W2NbIr (P42/mmc)

W2NbIr was derived from Ta2NbIr (P42/mmc) by replacing Ta by W.

How was it computed?
Structure relaxed by r2SCAN in our DFT code. Also run on that structure: the hybrid HSE06 (our DFT code). Relaxed separately: PBEsol (our DFT code) and the machine-learned potential SevenNet-l3i5.

Computing times, on virtual CPUs of a shared AMD EPYC server
Method | k-points | One run
r2SCAN (our DFT code) | 8×8×8 | 58 s on 1 CPU
PBEsol (our DFT code) | 8×8×8 | 46 s on 1 CPU
MS-PBEl (VASP) | 8×8×8 | not given
r2SCAN+SOC (our DFT code) | 8×8×8 | 67 s on 2 CPUs
HSE06 (our DFT code) | 7×7×7 | 32 s on 8 CPUs
SevenNet-l3i5 | n/a | under 1 s on 1 CPU
PBEsol+DMFT (w2dynamics) | 8×8×8 | not given
One run is the wall time to compute the 8-atom cell from scratch, at fixed geometry with those k-points, plus any analysis of its bands, orbitals and charges, which differs between methods. DMFT's k-points and times are for primitive cells, which can have fewer atoms, and one run covers its bands and all the iterations of its loop.

HSE06 tends to make a metal's bands too wide and its moments too large, so a GGA is often nearer to measurement. The density of states is a broadened average over interpolated bands, and can be 20% or more from the value at the Fermi level itself.

Where are the atoms?
The crystal is tetragonal (P42/mmc). Its primitive cell in POSCAR format:
W2NbIr
1.0
5.0535 0 0
0 5.0535 0
0 0 5.0021
Nb W Ir
2 4 2
Direct
0.5 0.5 0.25
0.5 0.5 0.75
0.2493 0 0
0.7507 0 0
0 0.2493 0.5
0 0.7507 0.5
0 0.5 0
0.5 0 0.5

What does the calculation predict?
Property | r2SCAN | HSE06 | PBEsol | SevenNet-l3i5
Formation energy (eV/atom) | −0.166 | n/a | −0.161 | −0.269
Volume per atom (Å³) | 15.97 | n/a | 15.73 | 16.30
Bulk modulus (GPa) | n/a | n/a | 303 | 282
Density of states at E_F (states/eV per atom) | 1.07 | 0.88 | 1.11 | n/a
Shear modulus (GPa) | n/a | n/a | 130 | 77
Debye temperature from elasticity (K) | n/a | n/a | 365 | 285
Highest phonon at Γ (cm⁻¹) | n/a | n/a | 336 | 305

It has no band gap in r2SCAN, and the states at the Fermi level are mainly W d, Ir d and Nb d. It has none in HSE06 either. Dynamical mean-field theory (PBEsol+DMFT in w2dynamics; U = 3 eV and J = 0.48 eV on Nb d) describes the paramagnet at 600 K. Such results depend on U and J. The paramagnet is a Fermi liquid. It has a mass enhancement of 1.0 and no large unscreened d moment.

What is known of its stability?
At 0 K, PBEsol finds an imaginary vibration in a supercell of 64 atoms, which may only come from too few k-points, though PBEsol in the program Quantum ESPRESSO finds no imaginary vibration at the zone centre.